Ti4Ni2P3 (Amm2)

The starting structure is a calculated one, made by putting other elements into a structure from the Materials Project or the Crystallography Open Database and relaxing it with the learned potential PET-OMat.

How was it computed?
r2SCAN: meta-GGA DFT (our DFT code), gave the structure
HSE06: hybrid DFT (our DFT code), at the r2SCAN geometry
PBEsol: plane-wave DFT (our DFT code), relaxed for itself

Computing times, on virtual CPUs of a shared AMD EPYC server
Method | k-points | One run
r2SCAN (our DFT code) | 10×6×6 | 74 s on 1 CPU
r2SCAN (VASP) | 10×6×6 | not given
PBEsol (our DFT code) | 10×6×6 | 50 s on 1 CPU
r2SCAN+rVV10 (our DFT code) | 10×6×6 | 52 s on 1 CPU
HSE06 (our DFT code) | 10×6×6 | 89 s on 6 CPUs
HSEsol (our DFT code) | 10×6×6 | 1.7 min on 6 CPUs
PBEsol+DMFT (w2dynamics) | 10×6×6 | not given
One run is the wall time to compute the 9-atom cell from scratch, at fixed geometry with those k-points, plus any analysis of its bands, orbitals and charges, which differs between methods. DMFT's k-points and times are for primitive cells, which can have fewer atoms, and one run covers its bands and all the iterations of its loop.

The properties listed below are for a state with no moment on Ni. The formation energy's elemental references include orthorhombic P. HSE06 tends to make a metal's bands too wide and its moments too large, so a GGA is often nearer to measurement. The density of states is a broadened average over interpolated bands, and can be 20% or more from the value at the Fermi level itself.

What does the calculation predict?
Property | r2SCAN | HSE06 | PBEsol
Formation energy (eV/atom) | −1.136 | n/a | −1.170
Volume per atom (Å³) | 13.08 | n/a | 12.82
Bulk modulus (GPa) | n/a | n/a | 194
Density of states at E_F (states/eV per atom) | 0.51 | 0.36 | 0.54
Shear modulus (GPa) | n/a | n/a | 111

It has no band gap in r2SCAN, and the states at the Fermi level are mainly Ti d. It has none in HSE06 or HSEsol either. Dynamical mean-field theory (PBEsol+DMFT in w2dynamics; U = 8.5 eV and J = 0.93 eV on Ni d; U = 3.7 eV and J = 0.57 eV on Ti d; a static U of 2 eV on P p) describes the paramagnet at 600 K. Such results depend on U and J, and some true Mott insulators stay metals. The paramagnet is a Fermi liquid. It has a mass enhancement of 1.2 and no large unscreened d moment.

What is known of its stability?
At 0 K, PBEsol finds no imaginary vibration at the zone centre.

Where are the atoms?
The crystal is orthorhombic (Amm2). Its primitive cell in JSON:
{"lattice_angstrom": [[3.4601, 0.0, 0.0], [0.0, 5.3871, 3.1573], [0.0, -5.3871, 3.1573]], "species": ["P", "P", "P", "Ti", "Ti", "Ti", "Ti", "Ni", "Ni"], "fractional": [[0.0, 0.6102, 0.6102], [0.5, 0.2499, 0.9112], [0.5, 0.9112, 0.2499], [0.0, 0.9986, 0.9986], [0.5, 0.342, 0.342], [0.0, 0.5844, 0.1749], [0.0, 0.1749, 0.5844], [0.5, 0.8411, 0.5865], [0.5, 0.5865, 0.8411]]}